Relaxed structures: ScVO4

In ScVO4, a fraction x of the V atoms was replaced by Nb. Every composition used one cell of 12 atoms with 2 of these sites, and the atoms and the lattice relaxed.

ScVO4 (Cmcm), relaxed in HSE06 (VASP):
{"group": "Cmcm", "cell": {"a": 5.67, "b": 8.485, "c": 6.554}, "sites": [["O", "8f", 0, 0.2436, 0.5464], ["O", "8g", 0.2403, 0.0277, 0.25], ["Sc", "4a", 0, 0, 0], ["V", "4c", 0, 0.3579, 0.75]]}

ScVO4 (Cmcm), relaxed in PBEsol (VASP):
{"group": "Cmcm", "cell": {"a": 5.671, "b": 8.434, "c": 6.506}, "sites": [["O", "8f", 0, 0.2442, 0.5424], ["O", "8g", 0.2394, 0.0246, 0.25], ["Sc", "4a", 0, 0, 0], ["V", "4c", 0, 0.3599, 0.75]]}

ScVO4 (Cmcm), relaxed in GAM (VASP):
{"group": "Cmcm", "cell": {"a": 5.743, "b": 8.561, "c": 6.613}, "sites": [["O", "8f", 0, 0.2438, 0.5466], ["O", "8g", 0.2389, 0.0266, 0.25], ["Sc", "4a", 0, 0, 0], ["V", "4c", 0, 0.3591, 0.75]]}

Sc2NbVO8 (Amm2), relaxed in PBEsol (VASP):
{"group": "Amm2", "cell": {"a": 6.493, "b": 5.818, "c": 8.572}, "sites": [["Nb", "2a", 0, 0, 0.6402], ["O", "4c", 0.2241, 0, 0.7633], ["O", "4c", 0.2933, 0, 0.244], ["O", "4d", 0, 0.2281, 0.0192], ["O", "4e", 0.5, 0.2443, 0.9745], ["Sc", "4c", 0.254, 0, 0.999], ["V", "2b", 0.5, 0, 0.3597]]}

Sc2NbVO8 (Amm2), relaxed in GAM (VASP):
{"group": "Amm2", "cell": {"a": 6.604, "b": 5.867, "c": 8.769}, "sites": [["Nb", "2a", 0, 0, 0.644], ["O", "4c", 0.2169, 0, 0.766], ["O", "4c", 0.2976, 0, 0.2412], ["O", "4d", 0, 0.2296, 0.0248], ["O", "4e", 0.5, 0.2442, 0.9701], ["Sc", "4c", 0.2536, 0, 0.9983], ["V", "2b", 0.5, 0, 0.3554]]}

Sc2NbVO8 (Amm2), relaxed in LDA (SIESTA):
{"group": "Amm2", "cell": {"a": 6.414, "b": 5.784, "c": 8.385}, "sites": [["Nb", "2a", 0, 0, 0.6366], ["O", "4c", 0.2297, 0, 0.7601], ["O", "4c", 0.2898, 0, 0.2472], ["O", "4d", 0, 0.2264, 0.014], ["O", "4e", 0.5, 0.2433, 0.9792], ["Sc", "4c", 0.2542, 0, 0.9994], ["V", "2b", 0.5, 0, 0.3637]]}

ScNbO4 (Cmcm), relaxed in PBEsol (VASP):
{"group": "Cmcm", "cell": {"a": 5.914, "b": 8.797, "c": 6.489}, "sites": [["Nb", "4c", 0, 0.3564, 0.75], ["O", "8f", 0, 0.2336, 0.5281], ["O", "8g", 0.2338, 0.0218, 0.25], ["Sc", "4a", 0, 0, 0]]}

ScNbO4 (Cmcm), relaxed in r2SCAN (VASP):
{"group": "Cmcm", "cell": {"a": 5.943, "b": 8.817, "c": 6.518}, "sites": [["Nb", "4c", 0, 0.3568, 0.75], ["O", "8f", 0, 0.2343, 0.5289], ["O", "8g", 0.2343, 0.0216, 0.25], ["Sc", "4a", 0, 0, 0]]}
